Crystal record: Hf6AlBSb (P-6)

This crystal was built from Ti6AlBSb (P-6; itself made from Ti6BSi2 by substitution) by replacing Ti by Hf.

How was it computed?
GPAW relaxed the cell in PBE, with GPAW's PBE PAW data sets, plane waves to 550 eV, Gaussian smearing of 0.1 eV. A copy was also relaxed with the machine-learned potential PET-OMat-S and PBEsol (Quantum ESPRESSO).

Computing times, on virtual CPUs of a shared server
Method | k-points | One run
PBE (GPAW) | 6×6×10 | 3 min on 4 CPUs
PBEsol (Quantum ESPRESSO) | 6×6×10 | not given
r2SCAN (VASP) | 6×6×10 | not given
PET-OMat-S | n/a | under 1 s on 1 CPU
One run is the wall time to compute the 9-atom cell from scratch, at fixed geometry with those k-points, plus any analysis of its bands, orbitals and charges, which differs between methods.

The density of states is a broadened average over interpolated bands, and can be 20% or more from the value at the Fermi level itself.

Where are the atoms?
The crystal is hexagonal (P-6). Its primitive cell in POSCAR format:
Hf6AlBSb
1.0
7.536 0 0
-3.768 6.5264 0
0 0 3.57
B Al Hf Sb
1 1 6 1
Direct
0 0 0
0.3333 0.6667 0.5
0.2316 0.996 0.5
0.7643 0.7684 0.5
0.004 0.2357 0.5
0.6018 0.9955 0
0.3937 0.3982 0
0.0045 0.6063 0
0.6667 0.3333 0.5

What does the calculation predict?
Method | Formation energy (eV/atom) | Volume per atom (Å³) | Bulk modulus (GPa) | Density of states at E_F (states/eV per atom)
PBE | −0.441 | 19.51 | n/a | 0.46
PET-OMat-S | −0.397 | 19.52 | 121 | n/a
PBEsol | −0.469 | 18.87 | n/a | 0.47

It has no band gap in PBE, and the states at the Fermi level are mainly Hf d.

What is known of its stability?
At 0 K, PET-OMat-S finds no imaginary vibration in a supercell of 18 atoms.